Relaxed structures: Ge3Si3N8

One point defect at a time was put into Ge3Si3N8: N vacancy (site 4 of 8); Si vacancy (site 2 of 3); Ge vacancy (site 2 of 3). The perfect cell has 28 atoms. Its lattice was held, and the atoms relaxed.

A neutral N vacancy (site 4 of 8) in Ge3Si3N8 (Pm), 28-atom cell, relaxed in PBEsol (VASP):
27
Lattice="0 -5.9918 0 7.8218 0 -0.0016 3.9095 2.9959 6.804" pbc="T T T"
N 5.403 -2.989 0.136
N 5.403 -0.007 0.136
Ge 5.311 -4.494 1.165
Ge 5.331 -1.498 1.183
Ge 2.299 -1.498 1.314
Ge 2.253 -4.494 1.568
N 1.39 -2.964 1.997
N 1.39 -0.031 1.997
N 3.915 -4.494 2.339
N 6.708 -4.494 2.332
N 3.901 -1.498 2.307
N 6.704 -1.498 2.365
Ge 7.595 -2.996 2.813
Ge 7.595 0 2.813
Si 4.111 -1.498 4.043
Si 4.142 1.498 4.059
N 4.946 -2.998 4.586
N 7.843 -3.008 4.637
N 4.946 0.002 4.586
N 7.843 0.012 4.637
N 10.325 1.498 4.743
N 10.318 -1.498 4.76
Si 9.49 -2.998 5.214
Si 9.49 0.002 5.214
Si 6.394 -2.971 5.611
Si 6.394 -0.025 5.611
N 6.404 -1.498 6.542

A neutral Si vacancy (site 2 of 3) in Ge3Si3N8 (Pm), 28-atom cell, spin-polarized, relaxed in PBEsol (VASP):
27
Lattice="0 -5.9918 0 7.8218 0 -0.0016 3.9095 2.9959 6.804" pbc="T T T"
N 5.438 -3.004 0.109
N 5.438 0.008 0.109
Ge 5.346 -4.494 1.142
Ge 5.336 -1.498 1.11
Ge 2.237 -1.498 1.535
Ge 2.257 -4.494 1.646
N 1.373 -2.985 2.059
N 1.373 -0.011 2.059
N 6.748 -1.498 2.238
N 3.945 -4.494 2.304
N 6.744 -4.494 2.301
N 3.914 -1.498 2.287
Ge 7.548 -2.985 2.84
Ge 7.548 -0.011 2.84
Si 4.088 -1.498 4.042
N 7.832 -2.938 4.634
N 5.05 -2.787 4.604
N 5.05 -0.209 4.604
N 7.832 -0.058 4.634
N 10.291 -1.498 4.704
N 10.117 1.498 4.666
Si 9.491 -2.997 5.179
Si 9.491 0.001 5.179
Si 6.403 -2.972 5.617
Si 6.403 -0.024 5.617
N 6.384 1.498 6.504
N 6.414 -1.498 6.607
